Relaxed structures: Pt5S2Se8

One point defect at a time was put into Pt5S2Se8: Se-on-S antisite; Se interstitial; Pt interstitial. The perfect cell has 45 atoms. Its lattice was held, and the atoms relaxed.

A neutral Se interstitial in Pt5S2Se8 (P-3m1), 45-atom cell, relaxed in PBE+D3(BJ):
46
Lattice="5.5967 -3.2312 0 -5.5967 -3.2312 0 0 0 -23.9159" pbc="T T T"
Se 1.858 -3.865 -23.305
Se -3.739 -2.827 -22.625
Se -1.738 -5.131 -22.395
Se -0.143 -1.9 -22.395
Pt 1.858 -2.836 -21.117
Pt -0.016 -6.283 -21.015
Pt -1.865 -3.052 -21.015
Se 0.084 -4.077 -19.82
Se 3.632 -4.077 -19.82
Se -3.739 -4.08 -19.641
Se -1.867 -5.234 -17.633
Se 1.858 -5.221 -17.632
Se -0.014 -2.002 -17.633
Pt -0.009 -6.321 -16.353
Pt -1.872 -3.09 -16.353
Pt 1.858 -3.077 -16.352
Se -3.739 -4.167 -15.069
Se -0.004 -4.173 -15.078
Se 3.72 -4.173 -15.078
S -1.874 -5.349 -13.068
S 1.858 -5.348 -13.071
S -0.007 -2.118 -13.068
Pt -0.009 -6.435 -11.95
Pt -1.872 -3.204 -11.95
Pt 1.858 -3.202 -11.95
S -3.739 -4.286 -10.832
S -0.006 -4.289 -10.834
S 3.721 -4.289 -10.834
Se -3.739 -2.24 -8.828
Se -0.008 -2.241 -8.825
Se 3.724 -2.241 -8.825
Pt -1.873 -3.326 -7.548
Pt 1.858 -3.324 -7.548
Pt -0.008 -0.094 -7.548
Se -0.007 -4.411 -6.272
Se -1.874 -1.18 -6.272
Se 1.858 -1.178 -6.27
Se -0.007 -2.359 -4.153
Se 3.723 -2.359 -4.153
Se -3.739 -2.346 -4.168
Pt -1.879 -3.44 -2.893
Pt 1.858 -3.44 -2.884
Pt -0.002 -0.209 -2.893
Se -0.04 -4.529 -1.595
Se -1.841 -1.298 -1.595
Se 1.858 -1.296 -1.568

A neutral Pt interstitial in Pt5S2Se8 (P-3m1), 45-atom cell, relaxed in PBE+D3(BJ):
{"group": "P-31m", "cell": {"a": 6.462, "c": 23.916}, "sites": [["Pt", "1a", 0, 0, 0], ["Pt", "1b", 0, 0, 0.5], ["Pt", "2d", "1/3", "2/3", 0.5], ["Pt", "2e", 0, 0, 0.1174], ["Pt", "2e", 0, 0, 0.3129], ["Pt", "4h", "1/3", "2/3", 0.1153], ["Pt", "4h", "1/3", "2/3", 0.3131], ["S", "6k", 0, 0.3334, 0.4529], ["Se", "6k", 0, 0.3332, 0.6331], ["Se", "6k", 0, 0.3335, 0.2591], ["Se", "6k", 0, 0.3348, 0.8305], ["Se", "6k", 0, 0.3403, 0.059]]}
